Crystal record: WMoRu3Ir3 (Amm2)

The starting structure is that of MoRu3 (P6_3/mmc), with 1/2 of the Mo replaced by W and 1/2 of the Ru replaced by Ir in one ordered arrangement.

The geometry is from r2SCAN (our DFT code, 500 eV cutoff) under symmetry constraints. Values from the hybrid HSE06 (our DFT code) follow a separate relaxation.

Computing times, on virtual CPUs of a shared AMD EPYC server
Method | k-points | One run
r2SCAN (our DFT code) | 8×8×8 | 2.2 min on 1 CPU
TM (VASP) | 8×8×8 | not given
r2SCAN+SOC (our DFT code) | 8×8×8 | 2.2 min on 2 CPUs
HSE06 (our DFT code) | 7×7×7 | 63 s on 6 CPUs
HISS (our DFT code) | 7×7×7 | 70 s on 6 CPUs
One run is the wall time to compute the 8-atom cell from scratch, at fixed geometry with those k-points, plus any analysis of its bands, orbitals and charges, which differs between methods.

The resistivity is only the part that phonons cause in a perfect, ordered crystal, by the Boltzmann equation with harmonic phonons and no thermal expansion. In tests, half of 74 compounds measured 1.1 to 2 times r2SCAN's value, or 1.2 to 2.1 times PBEsol's, in part from their defects. A quarter measured more, carbides often several times as much, and a few about a third less than was computed. Spin-orbit coupling is left out, and can matter with Ir or W: in tests with Ta, W, Re, Ir and Pt, leaving it out put the resistivity 4 to 36% low. The mean over directions is the inverse of the mean conductivity, and is near a polycrystal's value. HSE06 tends to make a metal's bands too wide and its moments too large, so a GGA is often nearer to measurement.

The crystal is orthorhombic (Amm2). Its primitive cell in JSON:
{"lattice_angstrom": [[4.3617, 0.0, 0.0], [0.0, 2.7397, 4.7473], [0.0, -2.7397, 4.7473]], "species": ["Mo", "Ru", "Ru", "Ru", "W", "Ir", "Ir", "Ir"], "fractional": [[0.5, 0.3307, 0.3307], [0.5, 0.8348, 0.3317], [0.5, 0.3317, 0.8348], [0.0, 0.1672, 0.1672], [0.0, 0.6659, 0.6659], [0.5, 0.8349, 0.8349], [0.0, 0.1674, 0.6674], [0.0, 0.6674, 0.1674]]}

At 0 K, r2SCAN finds no imaginary vibration in a supercell of 96 atoms.

Property | r2SCAN | HSE06
Formation energy (eV/atom) | −0.283 | −0.343
Volume per atom (Å³) | 14.18 | 13.95
Resistivity from phonons at 300 K (mean over directions), in μΩ cm | 11.3 | n/a

It has no band gap in r2SCAN, and the states at the Fermi level are mainly Ru d and Ir d. It has none in HSE06 or HISS either.